Relaxed structures: MgZn2O3

Biaxial strain was applied to MgZn2O3 in the (0001) plane. Positive strain is tensile. The atoms and the rest of the lattice relaxed, so that the only stress is the imposed one.

MgZn2O3 (P3m1), -1% biaxial strain in the (0001) plane, relaxed in PBEsol:
{"group": "P3m1", "cell": {"a": 3.22, "c": 15.639}, "sites": [["Mg", "1a", 0, 0, 0.5015], ["Mg", "1a", 0, 0, 0.8343], ["O", "1a", 0, 0, 0.0395], ["O", "1a", 0, 0, 0.3747], ["O", "1a", 0, 0, 0.7076], ["O", "1c", "2/3", "1/3", 0.2067], ["O", "1c", "2/3", "1/3", 0.5398], ["O", "1c", "2/3", "1/3", 0.8726], ["Zn", "1a", 0, 0, 0.1659], ["Zn", "1c", "2/3", "1/3", 0.3329], ["Zn", "1c", "2/3", "1/3", 0.6655], ["Zn", "1c", "2/3", "1/3", 0.9985]]}

MgZn2O3 (P3m1), -2% biaxial strain in the (0001) plane, relaxed in PBEsol:
{"group": "P3m1", "cell": {"a": 3.187, "c": 15.793}, "sites": [["Mg", "1a", 0, 0, 0.5007], ["Mg", "1a", 0, 0, 0.8335], ["O", "1a", 0, 0, 0.0404], ["O", "1a", 0, 0, 0.3756], ["O", "1a", 0, 0, 0.7085], ["O", "1c", "2/3", "1/3", 0.2075], ["O", "1c", "2/3", "1/3", 0.5405], ["O", "1c", "2/3", "1/3", 0.8733], ["Zn", "1a", 0, 0, 0.165], ["Zn", "1c", "2/3", "1/3", 0.332], ["Zn", "1c", "2/3", "1/3", 0.6646], ["Zn", "1c", "2/3", "1/3", 0.9976]]}

MgZn2O3 (P3m1), -3% biaxial strain in the (0001) plane, relaxed in PBEsol:
{"group": "P3m1", "cell": {"a": 3.155, "c": 15.941}, "sites": [["Mg", "1a", 0, 0, 0.5], ["Mg", "1a", 0, 0, 0.8328], ["O", "1a", 0, 0, 0.0412], ["O", "1a", 0, 0, 0.3765], ["O", "1a", 0, 0, 0.7093], ["O", "1c", "2/3", "1/3", 0.2084], ["O", "1c", "2/3", "1/3", 0.5412], ["O", "1c", "2/3", "1/3", 0.874], ["Zn", "1a", 0, 0, 0.1642], ["Zn", "1c", "2/3", "1/3", 0.3313], ["Zn", "1c", "2/3", "1/3", 0.6638], ["Zn", "1c", "2/3", "1/3", 0.9967]]}

MgZn2O3 (P3m1), -3% biaxial strain in the (0001) plane, other dimensions held, relaxed in PBEsol:
{"group": "P3m1", "cell": {"a": 3.155, "c": 15.476}, "sites": [["Mg", "1a", 0, 0, 0.5011], ["Mg", "1a", 0, 0, 0.8337], ["O", "1a", 0, 0, 0.04], ["O", "1a", 0, 0, 0.3756], ["O", "1a", 0, 0, 0.7082], ["O", "1c", "2/3", "1/3", 0.2074], ["O", "1c", "2/3", "1/3", 0.54], ["O", "1c", "2/3", "1/3", 0.8726], ["Zn", "1a", 0, 0, 0.1654], ["Zn", "1c", "2/3", "1/3", 0.3327], ["Zn", "1c", "2/3", "1/3", 0.665], ["Zn", "1c", "2/3", "1/3", 0.9977]]}
